Magnetic moments of Pr3Fe6Zn2 (Im-3m)

The starting structure is that of Y3Ni6Al2 (Im-3m), with Y replaced by Pr, Ni replaced by Fe, and Al replaced by Zn.

Method
VASP relaxed the atoms and the lattice in PBE, with PBE PAW potentials (Fe_pv, Zn, Pr_3), a 520 eV cutoff, Gaussian smearing of 0.1 eV and 4×4×4 k-points along the computed cell's own vectors. The spins are collinear and spin–orbit coupling is left out, so no moment has an orbital part. An atom's moment is the part within a sphere round it, so the atoms' moments needn't add up to the cell's. In a test, such moments on V to Ni lay typically 0.2 to 0.4 μB from measured ordered moments. In a test, a search of spin orders like the one below ended with antiparallel spins for three in four known antiferromagnets, and with parallel ones for seven in eight ferromagnets.

Computing times, on virtual CPUs of a shared server
Method | k-points | Work | Runs | Total CPU time
PBE (VASP) | 4×4×4 | 1 cell of 22 atoms, relaxed | 5 | 19 h
A total includes any relaxation, mostly from another method's geometry, and further runs for band edges, spin states, other properties or references, whose cells and meshes can differ.

The 4f electrons of Pr are frozen in the core, as in Pr³⁺, so no computed moment includes theirs. By Hund's rules the free ion has 3.2 μB, from spin and orbit together, and a crystal's field can lower that. The PBE formation energy is against the pure elements, each relaxed by the same method, and has no fitted corrections. In a test on known compounds, such values lay typically 0.05 eV per atom from measured enthalpies, and over 0.18 in one case of ten.

Structure
The crystal is cubic (Im-3m). Its 22-atom cell in fractional coordinates:
a, b, c = 7.933, 7.933, 7.933 Å; α, β, γ = 109.47°, 109.47°, 109.47°
Fe 0.6619 0.6619 0.3238
Fe 0.6619 0.3238 0.6619
Fe 0.3381 0.6762 0.3381
Fe 0.3381 0 0.6619
Fe 0.6762 0.3381 0.3381
Fe 0.3381 0.6619 0
Fe 0 0.3381 0.6619
Fe 0.6619 0 0.3381
Fe 0.3238 0.6619 0.6619
Fe 0.3381 0.3381 0.6762
Fe 0 0.6619 0.3381
Fe 0.6619 0.3381 0
Zn 0.5 0.5 0.5
Zn 0 0.5 0
Zn 0.5 0 0
Zn 0 0 0.5
Pr 0.7181 0.7181 0
Pr 0.7181 0 0.7181
Pr 0.2819 0.2819 0
Pr 0 0.7181 0.7181
Pr 0.2819 0 0.2819
Pr 0 0.2819 0.2819

Spin moments in μB, without the 4f electrons of Pr, in the same order of atoms:
PBE: 2.21 2.21 2.21 2.21 2.21 2.21 2.21 2.21 2.21 2.21 2.21 2.21 −0.08 −0.08 −0.08 −0.08 −0.24 −0.24 −0.24 −0.24 −0.24 −0.24

Results
Property | Method and value
Net spin moment of the 22-atom cell, without the 4f electrons of Pr | PBE gives 23.16 μB
Formation energy | PBE gives 0.038 eV/atom
Volume | PBE gives 17.47 Å³ per atom

In PBE the state given has parallel spins, and no gap or one of under 0.1 eV. Its spins started with sizes of 3 μB on Fe. The crystal was first relaxed from a start with parallel spins, and two other patterns of signs were then tried at that geometry. The first state is the one given. The nearest other had antiparallel spins that cancel, and lay 183 meV per atom of Fe above it. An order that wasn't tried may lie lower. The relaxation kept the symmetry of the atoms and their starting spins. Any distortions of under 0.02 Å were then averaged out.

As the formation energy is positive, the crystal is unstable against its elements in this method.